Relaxed structures: Cd6SSe5

In Cd6SSe5, every Cd atom was replaced by Zn or Hg. Each began in the structure of Cd6SSe5, and the atoms and the lattice relaxed within its symmetry.

Cd6SSe5 (P3m1), relaxed in LDA (SIESTA):
{"group": "P3m1", "cell": {"a": 4.21, "c": 20.599}, "sites": [["Cd", "1b", "1/3", "2/3", 0.3343], ["Cd", "1b", "1/3", "2/3", 0.673], ["Cd", "1b", "1/3", "2/3", 0.9965], ["Cd", "1c", "2/3", "1/3", 0.1654], ["Cd", "1c", "2/3", "1/3", 0.5033], ["Cd", "1c", "2/3", "1/3", 0.8274], ["S", "1b", "1/3", "2/3", 0.7938], ["Se", "1b", "1/3", "2/3", 0.1226], ["Se", "1b", "1/3", "2/3", 0.4605], ["Se", "1c", "2/3", "1/3", 0.2915], ["Se", "1c", "2/3", "1/3", 0.6295], ["Se", "1c", "2/3", "1/3", 0.9539]]}

Zn6SSe5 (P3m1), relaxed in PBEsol (VASP):
{"group": "P3m1", "cell": {"a": 3.948, "c": 19.457}, "sites": [["S", "1b", "1/3", "2/3", 0.7925], ["Se", "1b", "1/3", "2/3", 0.1226], ["Se", "1b", "1/3", "2/3", 0.4603], ["Se", "1c", "2/3", "1/3", 0.2915], ["Se", "1c", "2/3", "1/3", 0.6291], ["Se", "1c", "2/3", "1/3", 0.9537], ["Zn", "1b", "1/3", "2/3", 0.3348], ["Zn", "1b", "1/3", "2/3", 0.6729], ["Zn", "1b", "1/3", "2/3", 0.9971], ["Zn", "1c", "2/3", "1/3", 0.1659], ["Zn", "1c", "2/3", "1/3", 0.5036], ["Zn", "1c", "2/3", "1/3", 0.8277]]}

Zn6SSe5 (P3m1), relaxed in LDA (SIESTA):
{"group": "P3m1", "cell": {"a": 3.909, "c": 19.165}, "sites": [["S", "1b", "1/3", "2/3", 0.7933], ["Se", "1b", "1/3", "2/3", 0.1226], ["Se", "1b", "1/3", "2/3", 0.4605], ["Se", "1c", "2/3", "1/3", 0.2915], ["Se", "1c", "2/3", "1/3", 0.6295], ["Se", "1c", "2/3", "1/3", 0.9537], ["Zn", "1b", "1/3", "2/3", 0.3345], ["Zn", "1b", "1/3", "2/3", 0.6737], ["Zn", "1b", "1/3", "2/3", 0.9966], ["Zn", "1c", "2/3", "1/3", 0.1655], ["Zn", "1c", "2/3", "1/3", 0.5034], ["Zn", "1c", "2/3", "1/3", 0.827]]}

Hg6SSe5 (P3m1), relaxed in PBEsol (VASP):
{"group": "P3m1", "cell": {"a": 4.314, "c": 21.179}, "sites": [["Hg", "1b", "1/3", "2/3", 0.3347], ["Hg", "1b", "1/3", "2/3", 0.6724], ["Hg", "1b", "1/3", "2/3", 0.9968], ["Hg", "1c", "2/3", "1/3", 0.1657], ["Hg", "1c", "2/3", "1/3", 0.5035], ["Hg", "1c", "2/3", "1/3", 0.8275], ["S", "1b", "1/3", "2/3", 0.7933], ["Se", "1b", "1/3", "2/3", 0.1227], ["Se", "1b", "1/3", "2/3", 0.4604], ["Se", "1c", "2/3", "1/3", 0.2916], ["Se", "1c", "2/3", "1/3", 0.6292], ["Se", "1c", "2/3", "1/3", 0.954]]}

Hg6SSe5 (P3m1), relaxed in LDA (SIESTA):
{"group": "P3m1", "cell": {"a": 4.289, "c": 20.338}, "sites": [["Hg", "1b", "1/3", "2/3", 0.3328], ["Hg", "1b", "1/3", "2/3", 0.6719], ["Hg", "1b", "1/3", "2/3", 0.994], ["Hg", "1c", "2/3", "1/3", 0.1634], ["Hg", "1c", "2/3", "1/3", 0.502], ["Hg", "1c", "2/3", "1/3", 0.8248], ["S", "1b", "1/3", "2/3", 0.7962], ["Se", "1b", "1/3", "2/3", 0.124], ["Se", "1b", "1/3", "2/3", 0.4625], ["Se", "1c", "2/3", "1/3", 0.2932], ["Se", "1c", "2/3", "1/3", 0.6318], ["Se", "1c", "2/3", "1/3", 0.9553]]}

Hg6SSe5 (P3m1), held on the lattice of Cd6SSe5, relaxed in PBEsol (VASP):
{"group": "P3m1", "cell": {"a": 4.277, "c": 20.95}, "sites": [["Hg", "1b", "1/3", "2/3", 0.3346], ["Hg", "1b", "1/3", "2/3", 0.6725], ["Hg", "1b", "1/3", "2/3", 0.9967], ["Hg", "1c", "2/3", "1/3", 0.1656], ["Hg", "1c", "2/3", "1/3", 0.5035], ["Hg", "1c", "2/3", "1/3", 0.8272], ["S", "1b", "1/3", "2/3", 0.7936], ["Se", "1b", "1/3", "2/3", 0.1227], ["Se", "1b", "1/3", "2/3", 0.4605], ["Se", "1c", "2/3", "1/3", 0.2916], ["Se", "1c", "2/3", "1/3", 0.6293], ["Se", "1c", "2/3", "1/3", 0.9539]]}

Hg6SSe5 (P3m1), held on the lattice of Cd6SSe5, relaxed in LDA (SIESTA):
{"group": "P3m1", "cell": {"a": 4.211, "c": 20.595}, "sites": [["Hg", "1b", "1/3", "2/3", 0.3342], ["Hg", "1b", "1/3", "2/3", 0.6732], ["Hg", "1b", "1/3", "2/3", 0.9957], ["Hg", "1c", "2/3", "1/3", 0.165], ["Hg", "1c", "2/3", "1/3", 0.5034], ["Hg", "1c", "2/3", "1/3", 0.8262], ["S", "1b", "1/3", "2/3", 0.7948], ["Se", "1b", "1/3", "2/3", 0.1226], ["Se", "1b", "1/3", "2/3", 0.4609], ["Se", "1c", "2/3", "1/3", 0.2917], ["Se", "1c", "2/3", "1/3", 0.6301], ["Se", "1c", "2/3", "1/3", 0.9539]]}
